Trigonal V3ReW2P6 from first principles

This crystal was derived from VWP2 (P-3m1) by replacing 33.3% of the W by Re in an ordered pattern.

Method
Our DFT code relaxed the cell in r2SCAN, with our DFT code's soft PAW datasets, plane waves to 500 eV, Gaussian smearing of 0.1 eV. A copy was also relaxed with the hybrid HSE06 (our DFT code) and PBEsol (our DFT code).

Computing times, on virtual CPUs of a shared Intel Xeon server
Method | k-points | One run
r2SCAN (our DFT code) | 6×6×5 | 2.4 min on 1 CPU
PBEsol (our DFT code) | 6×6×5 | 76 s on 1 CPU
r2SCAN+SOC (our DFT code) | 6×6×5 | 3.9 min on 2 CPUs
HSE06 (our DFT code) | 6×6×5 | 4.3 min on 6 CPUs
RPA@r2SCAN (VASP) | n/a | not given
PBEsol+DMFT (w2dynamics) | 8×8×6 | not given
One run is the wall time to compute the 12-atom cell from scratch, at fixed geometry with those k-points, plus any analysis of its bands, orbitals and charges, which differs between methods. The RPA's time for a cell covers about twenty starts of its program, on the primitive cell and several k-meshes, which count as one run. DMFT's k-points and times are for primitive cells, which can have fewer atoms, and one run covers its bands and all the iterations of its loop.

The formation energy's elemental references include orthorhombic P. HSE06 tends to make a metal's bands too wide and its moments too large, so a GGA is often nearer to measurement. The density of states is a broadened average over interpolated bands, and can be 20% or more from the value at the Fermi level itself.

Structure
The crystal is trigonal, P-31m (No. 162), with a = 5.489 Å, c = 6.294 Å. Its sites are P 6k (0, 0.3328, 0.241); V 1a (0, 0, 0), 2c (1/3, 2/3, 0); Re 1b (0, 0, 1/2); W 2d (1/3, 2/3, 1/2).

Properties
Property | Method and value
Formation energy (eV/atom) | r2SCAN gives −0.645, HSE06 gives −0.699, PBEsol gives −0.698
Volume per atom (Å³) | r2SCAN gives 13.69, HSE06 gives 13.38, PBEsol gives 13.42
Bulk modulus (GPa) | PBEsol gives 226
Density of states within 0.4 eV of E_F (states/eV per atom) | r2SCAN gives 0.42, HSE06 gives 0.33, PBEsol gives 0.43
Shear modulus (GPa) | PBEsol gives 155

It has no band gap in r2SCAN, and the states at the Fermi level are mainly V d and W d. It has none in HSE06 either. The machine-learned potential SevenNet-l3i5 disagrees on the shear modulus, giving 86 GPa. Dynamical mean-field theory (PBEsol+DMFT in w2dynamics; U = 4.9 eV and J = 0.64 eV on V d; a static U of 2 eV on P p) describes the paramagnet at 600 K. Such results depend on U and J, and some true Mott insulators stay metals. The paramagnet is a Fermi liquid. It has a mass enhancement of 1.2 and no large unscreened d moment.

Stability
At 0 K, r2SCAN finds no imaginary vibration at the zone centre, though the machine-learned potential SevenNet-l3i5 finds it unstable, with imaginary vibration at the zone centre (down to 62i cm⁻¹). Its r2SCAN energy of mixing from VWP2 and VReP2 in the P-3m1 structure is −9 meV/atom. The RPA's numerical error is about 5 meV per atom in a crystal with a clear gap and 15 in one without, or at times three times that, so it doesn't resolve smaller differences. Between two structures, the frozen 4f shell of W or Re can add up to 5 meV per atom for each 1% by which their volumes differ. In RPA@r2SCAN (VASP), at the r2SCAN geometry, this crystal's formation energy from the elements is −0.598 eV/atom, and its energy of mixing from VWP2 and VReP2 in the P-3m1 structure is −1.1 meV/atom.